Co2Pd2Pt (I4mm)

Co2Pd2Pt was modelled from Co2Pd2Ni (I4mm; itself made from Co by substitution) by replacing Ni by Pt.

Method
PBEsol: plane-wave DFT (VASP), gave the structure
HSE06: hybrid DFT (our DFT code), at the PBEsol geometry

Computing times, on virtual CPUs of a shared AMD EPYC server
Method | k-points | One run
PBEsol (VASP) | 15×15×15 | not given
r2SCAN (our DFT code) | 15×15×15 | 2.7 min on 2 CPUs
HSE06 (our DFT code) | 12×12×12 | 3.9 min on 16 CPUs
PBEsol+DMFT (w2dynamics) | 14×14×14 | not given
One run is the wall time to compute the 5-atom cell from scratch, at fixed geometry with those k-points, plus any analysis of its bands, orbitals and charges, which differs between methods. DMFT's k-points and times are for primitive cells, which can have fewer atoms, and one run covers its bands and all the iterations of its loop.

The anisotropy is the energy with the spins across an axis, as a mean over such directions, less that with them along it. Here that axis is the crystal's main axis of symmetry. It is the spin-orbit part alone, with no dipolar or shape energy, for a perfectly ordered crystal at 0 K, from the magnetic force theorem on a finer k-mesh than the one listed (in the first method, 24×24×24). In tests on 17 metals, PBEsol gave the measured sign for 16, but came within a factor of two for only 10. HSE06 tends to make a metal's bands too wide and its moments too large, so a GGA is often nearer to measurement. Bulk Co2Pd2Pt was computed with parallel spins. At its relaxed geometry under PBEsol, the lower of two antiparallel starts ends within 15 meV per magnetic atom, so the true order is left open.

Structure
data_Co2Pd2Pt
_symmetry_space_group_name_H-M 'I4mm'
_symmetry_Int_Tables_number 107
_cell_length_a 2.663
_cell_length_b 2.663
_cell_length_c 18.46
_cell_angle_alpha 90
_cell_angle_beta 90
_cell_angle_gamma 90
loop_
_atom_site_label
_atom_site_fract_x
_atom_site_fract_y
_atom_site_fract_z
Co1 0 0 0.0091
Co2 0 0 0.5916
Pt1 0 0 0.4111
Pd1 0 0 0.1886
Pd2 0 0 0.7996

Properties
Spin moment per atom (μB): PBEsol gives 0.86, HSE06 gives 0.97
Volume per atom (Å³): PBEsol gives 13.09
Magnetocrystalline anisotropy (positive for an easy axis), in meV/atom: PBEsol gives 0.103
Magnetocrystalline anisotropy per volume (positive for an easy axis), in MJ/m³: PBEsol gives 1.26

It has no band gap in PBEsol, and the states at the Fermi level are mainly Co d and Pd d. It has none in HSE06 either. In our DFT code, PBEsol gives a magnetocrystalline anisotropy (positive for an easy axis) of 0.154 meV/atom and a magnetocrystalline anisotropy per volume (positive for an easy axis) of 1.88 MJ/m³. r2SCAN in our DFT code disagrees on the magnetocrystalline anisotropy (positive for an easy axis), giving −0.180 meV/atom. Dynamical mean-field theory (PBEsol+DMFT in w2dynamics; U = 7.3 eV and J = 0.88 eV on Co d; U = 5.1 eV and J = 0.7 eV on Pd d) describes the paramagnet at 600 K. Such results depend on U and J. The paramagnet is a metal whose quasiparticles are damped, so its mass enhancement is rough. It has a mass enhancement of 3.1 and unscreened d moments of up to 1.5 μB.

Stability
At 0 K, PBEsol in our DFT code finds no imaginary vibration at the zone centre.